Relaxed structures: PbSnO2

Biaxial strain was applied to PbSnO2 in the (001) plane. Positive strain is tensile. The atoms and the rest of the lattice relaxed, so that the only stress is the imposed one.

PbSnO2 (P4/nmm), relaxed in PBE+D3(BJ) (VASP):
{"group": "P4/nmm", "origin": 2, "cell": {"a": 3.931, "c": 9.834}, "sites": [["O", "2a", 0.25, 0.75, 0], ["O", "2b", 0.25, 0.75, 0.5], ["Pb", "2c", 0.25, 0.25, 0.1248], ["Sn", "2c", 0.25, 0.25, 0.6152]]}

PbSnO2 (P4/nmm), -1.6% biaxial strain in the (001) plane, relaxed in PBE+D3(BJ) (VASP):
{"group": "P4/nmm", "origin": 2, "cell": {"a": 3.869, "c": 10.007}, "sites": [["O", "2a", 0.25, 0.75, 0], ["O", "2b", 0.25, 0.75, 0.5], ["Pb", "2c", 0.25, 0.25, 0.125], ["Sn", "2c", 0.25, 0.25, 0.6154]]}

PbSnO2 (P4/nmm), -0.8% biaxial strain in the (001) plane, relaxed in PBE+D3(BJ) (VASP):
{"group": "P4/nmm", "origin": 2, "cell": {"a": 3.9, "c": 9.919}, "sites": [["O", "2a", 0.25, 0.75, 0], ["O", "2b", 0.25, 0.75, 0.5], ["Pb", "2c", 0.25, 0.25, 0.1249], ["Sn", "2c", 0.25, 0.25, 0.6153]]}

PbSnO2 (P4/nmm), +0.8% biaxial strain in the (001) plane, relaxed in PBE+D3(BJ) (VASP):
{"group": "P4/nmm", "origin": 2, "cell": {"a": 3.963, "c": 9.75}, "sites": [["O", "2a", 0.25, 0.75, 0], ["O", "2b", 0.25, 0.75, 0.5], ["Pb", "2c", 0.25, 0.25, 0.1247], ["Sn", "2c", 0.25, 0.25, 0.615]]}

PbSnO2 (P4/nmm), +1.6% biaxial strain in the (001) plane, relaxed in PBE+D3(BJ) (VASP):
{"group": "P4/nmm", "origin": 2, "cell": {"a": 3.994, "c": 9.661}, "sites": [["O", "2a", 0.25, 0.75, 0], ["O", "2b", 0.25, 0.75, 0.5], ["Pb", "2c", 0.25, 0.25, 0.1246], ["Sn", "2c", 0.25, 0.25, 0.6148]]}

PbSnO2 (P4/nmm), +1.6% biaxial strain in the (001) plane, other dimensions held, relaxed in PBE+D3(BJ) (VASP):
{"group": "P4/nmm", "origin": 2, "cell": {"a": 3.994, "c": 9.834}, "sites": [["O", "2a", 0.25, 0.75, 0], ["O", "2b", 0.25, 0.75, 0.5], ["Pb", "2c", 0.25, 0.25, 0.1227], ["Sn", "2c", 0.25, 0.25, 0.6131]]}
